HfSn2GeO8 (Cmmm)

The starting structure is that of SnO2 (P4_2/mnm), with 1/4 of the Sn replaced by Ge and 1/4 of the Sn replaced by Hf in one ordered arrangement.

Structure relaxed by HSE06 in our DFT code. Also run on that structure: the hybrid HISS+SOC (our DFT code). Relaxed separately: r2SCAN (our DFT code) and the machine-learned potential MACE-MPA-0.

Computing times, on virtual CPUs of a shared AMD EPYC server
Method | k-points | One run
HSE06 (our DFT code) | 5×5×4 | 63 s on 2 CPUs
HSE06 (VASP) | 3×3×3 | not given
r2SCAN (our DFT code) | 5×5×4 | 33 s on 1 CPU
LAK (VASP) | 5×5×4 | not given
HISS+SOC (our DFT code) | 3×3×3 | 3.1 min on 2 CPUs
MACE-MPA-0 | n/a | under 1 s on 1 CPU
One run is the wall time to compute the 12-atom cell from scratch, at fixed geometry with those k-points, plus any analysis of its bands, orbitals and charges, which differs between methods. Semilocal runs correct the energies, forces and stresses of HSE06 (VASP) and HISS+SOC (our DFT code) for a coarse k-mesh, and a single run's time leaves them out.

HISS is a doubly range-separated hybrid on PBE, with exact exchange only at middle range.

{"space_group": "Cmmm (No. 65)", "abc_angstrom": [6.616, 6.643, 6.253], "angles": [90, 90, 90], "sites": [["O", "8o", 0.1882, 0, 0.2684], ["O", "4i", 0, 0.3094, 0], ["O", "4j", 0, 0.2912, 0.5], ["Ge", "2d", 0, 0, 0.5], ["Sn", "4l", 0, 0.5, 0.2579], ["Hf", "2a", 0, 0, 0]]}

Hf has 6 O at 2.06 to 2.09 Å; Sn has 6 O at 2.05 to 2.06 Å; Ge has 6 O at 1.91 to 1.93 Å.

Property | HSE06 | r2SCAN | HISS+SOC | MACE-MPA-0
Band gap (eV) | 3.71 | 2.55 | 4.82 | n/a
Formation energy (eV/atom) | −2.114 | −2.278 | n/a | −2.235
Volume per atom (Å³) | 11.45 | 11.49 | n/a | 11.87
Bulk modulus (GPa) | n/a | n/a | n/a | 180
Harmonic-mean electron mass (m_e) | n/a | 0.295 | 0.329 | n/a
Harmonic-mean hole mass (m_e) | n/a | 1.70 | 1.59 | n/a

In HSE06 the gap is direct; the valence edge is mainly O p; the conduction edge is mainly Sn s, O s and Ge s.

At 0 K, PBEsol in our DFT code finds no imaginary vibration at the zone centre.